Relaxed structures: Mg2CdZnS4

In strained Mg2CdZnS4, one Zn atom in 4 was replaced by Mn, Cu or Sb. All runs used one cell of 32 atoms, in which the atoms and the lattice normal to the strained plane relaxed.

Mg2CdZnS4 (I-42m), under +1.2% of biaxial strain in the (001) plane, relaxed in PBE (VASP):
{"group": "I-42m", "cell": {"a": 5.781, "c": 11.089}, "sites": [["Cd", "2b", 0, 0, 0.5], ["Mg", "4d", 0, 0.5, 0.25], ["S", "8i", 0.2351, 0.2351, 0.1258], ["Zn", "2a", 0, 0, 0]]}

Mg2CdZnS4 (I-42m), under +1.2% of biaxial strain in the (001) plane, relaxed in rSCAN (VASP):
{"group": "I-42m", "cell": {"a": 5.781, "c": 10.817}, "sites": [["Cd", "2b", 0, 0, 0.5], ["Mg", "4d", 0, 0.5, 0.25], ["S", "8i", 0.2347, 0.2347, 0.1258], ["Zn", "2a", 0, 0, 0]]}

Mn substituting for Zn in Mg2CdZnS4 (I-42m), under +1.2% of biaxial strain in the (001) plane, 1 in 4, spin-polarized, relaxed in PBE (VASP):
{"group": "I-4m2", "cell": {"a": 8.175, "c": 22.256}, "sites": [["Cd", "4e", 0, 0, 0.2491], ["Cd", "4f", 0, 0.5, 0.5001], ["Mg", "16j", 0.2489, 0.2492, 0.3746], ["Mn", "2a", 0, 0, 0], ["S", "8i", 0, 0.235, 0.5629], ["S", "8i", 0, 0.2381, 0.064], ["S", "8i", 0, 0.2638, 0.3122], ["S", "8i", 0, 0.2656, 0.8132], ["Zn", "2b", 0, 0, 0.5], ["Zn", "2c", 0, 0.5, 0.25], ["Zn", "2d", 0, 0.5, 0.75]]}

Cu substituting for Zn in Mg2CdZnS4 (I-42m), under +1.2% of biaxial strain in the (001) plane, 1 in 4, spin-polarized, relaxed in PBE (VASP):
{"group": "I-4m2", "cell": {"a": 8.175, "c": 22.098}, "sites": [["Cd", "4e", 0, 0, 0.2506], ["Cd", "4f", 0, 0.5, 0.0008], ["Cu", "2a", 0, 0, 0], ["Mg", "16j", 0.2491, 0.2492, 0.1244], ["S", "8i", 0, 0.2319, 0.0616], ["S", "8i", 0, 0.2355, 0.5628], ["S", "8i", 0, 0.2644, 0.8128], ["S", "8i", 0, 0.2655, 0.3134], ["Zn", "2b", 0, 0, 0.5], ["Zn", "2c", 0, 0.5, 0.25], ["Zn", "2d", 0, 0.5, 0.75]]}

Sb substituting for Zn in Mg2CdZnS4 (I-42m), under +1.2% of biaxial strain in the (001) plane, 1 in 4, spin-polarized, relaxed in PBE (VASP):
{"group": "I-4m2", "cell": {"a": 8.175, "c": 22.861}, "sites": [["Cd", "4e", 0, 0, 0.2436], ["Cd", "4f", 0, 0.5, 0.5012], ["Mg", "16j", 0.241, 0.2435, 0.6288], ["S", "8i", 0, 0.2343, 0.5626], ["S", "8i", 0, 0.2573, 0.3082], ["S", "8i", 0, 0.263, 0.0738], ["S", "8i", 0, 0.2706, 0.8143], ["Sb", "2a", 0, 0, 0], ["Zn", "2b", 0, 0, 0.5], ["Zn", "2c", 0, 0.5, 0.25], ["Zn", "2d", 0, 0.5, 0.75]]}

Sb substituting for Zn in Mg2CdZnS4 (I-42m), under +1.2% of biaxial strain in the (001) plane, 1 in 4, spin-polarized, relaxed in rSCAN (VASP):
{"group": "I-4m2", "cell": {"a": 8.175, "c": 22.353}, "sites": [["Cd", "4e", 0, 0, 0.2419], ["Cd", "4f", 0, 0.5, 0.0008], ["Mg", "16j", 0.2397, 0.2429, 0.6292], ["S", "8i", 0, 0.2351, 0.5619], ["S", "8i", 0, 0.2559, 0.3072], ["S", "8i", 0, 0.2634, 0.0764], ["S", "8i", 0, 0.2721, 0.8145], ["Sb", "2a", 0, 0, 0], ["Zn", "2b", 0, 0, 0.5], ["Zn", "2c", 0, 0.5, 0.25], ["Zn", "2d", 0, 0.5, 0.75]]}
